Relaxed structures: NbWO4

Shear strain was applied to NbWO4 between [001] and [100]. The strain is the decrease of the right angle between them, in hundredths of a radian. Indices refer to the conventional cell of the ordered crystal (Cmmm). On the tetragonal axes of the simpler crystal in which Nb and W aren't told apart, [001] is of the type <001> and [100] is of the type <110>. Only the atoms relaxed in the strained cells.

NbWO4 (Cmmm), +2.25% shear strain between [001] and [100], relaxed in PBEsol (VASP):
{"group": "C2/m", "cell": {"a": 6.983, "b": 7.042, "c": 2.766, "beta": 91.29}, "sites": [["Nb", "2a", 0, 0, 0], ["O", "4g", 0, 0.2877, 0], ["O", "4i", 0.2198, 0, 0.5076], ["W", "2d", 0, 0.5, 0.5]]}

NbWO4 (Cmmm), +4.5% shear strain between [001] and [100], relaxed in PBEsol (VASP):
{"group": "C2/m", "cell": {"a": 6.984, "b": 7.042, "c": 2.766, "beta": 92.58}, "sites": [["Nb", "2a", 0, 0, 0], ["O", "4g", 0, 0.2877, 0], ["O", "4i", 0.2199, 0, 0.5153], ["W", "2d", 0, 0.5, 0.5]]}

NbWO4 (Cmmm), +6.75% shear strain between [001] and [100], relaxed in PBEsol (VASP):
{"group": "C2/m", "cell": {"a": 6.986, "b": 7.042, "c": 2.767, "beta": 93.87}, "sites": [["Nb", "2a", 0, 0, 0], ["O", "4g", 0, 0.2878, 0], ["O", "4i", 0.22, 0, 0.5232], ["W", "2d", 0, 0.5, 0.5]]}
